Relaxed structures: Hg2ZnS2Se

One point defect at a time was put into Hg2ZnS2Se: Hg-on-Zn antisite; Se vacancy. The perfect cell has 24 atoms. Its lattice was held, and the atoms relaxed.

A neutral Hg-on-Zn antisite in Hg2ZnS2Se (P3m1), 24-atom cell, relaxed in PBE:
{"group": "P3m1", "cell": {"a": 8.303, "c": 10.342}, "sites": [["Hg", "1a", 0, 0, 0.0188], ["Hg", "1b", "1/3", "2/3", 0.3262], ["Hg", "1c", "2/3", "1/3", 0.663], ["Hg", "3d", 0.163, 0.326, 0.678], ["Hg", "3d", 0.5023, 0.0046, 0.0065], ["S", "1a", 0, 0, 0.2652], ["S", "1c", "2/3", "1/3", 0.9091], ["S", "3d", 0.1653, 0.3307, 0.9226], ["S", "3d", 0.5094, 0.0188, 0.2554], ["Se", "1b", "1/3", "2/3", 0.5828], ["Se", "3d", 0.3303, 0.1651, 0.5608], ["Zn", "3d", 0.3352, 0.1676, 0.3216]]}

A neutral Se vacancy in Hg2ZnS2Se (P3m1), 24-atom cell, relaxed in PBE:
{"group": "P3m1", "cell": {"a": 8.303, "c": 10.342}, "sites": [["Hg", "1b", "1/3", "2/3", 0.6302], ["Hg", "1c", "2/3", "1/3", 0.9732], ["Hg", "3d", 0.1733, 0.3467, 0.0181], ["Hg", "3d", 0.2478, 0.1239, 0.6662], ["S", "1b", "1/3", "2/3", 0.9145], ["S", "1c", "2/3", "1/3", 0.2536], ["S", "3d", 0.1652, 0.3303, 0.2728], ["S", "3d", 0.3217, 0.1608, 0.922], ["Se", "3d", 0.5115, 0.0231, 0.5777], ["Zn", "1a", 0, 0, 0.2839], ["Zn", "3d", 0.5093, 0.0186, 0.3372]]}
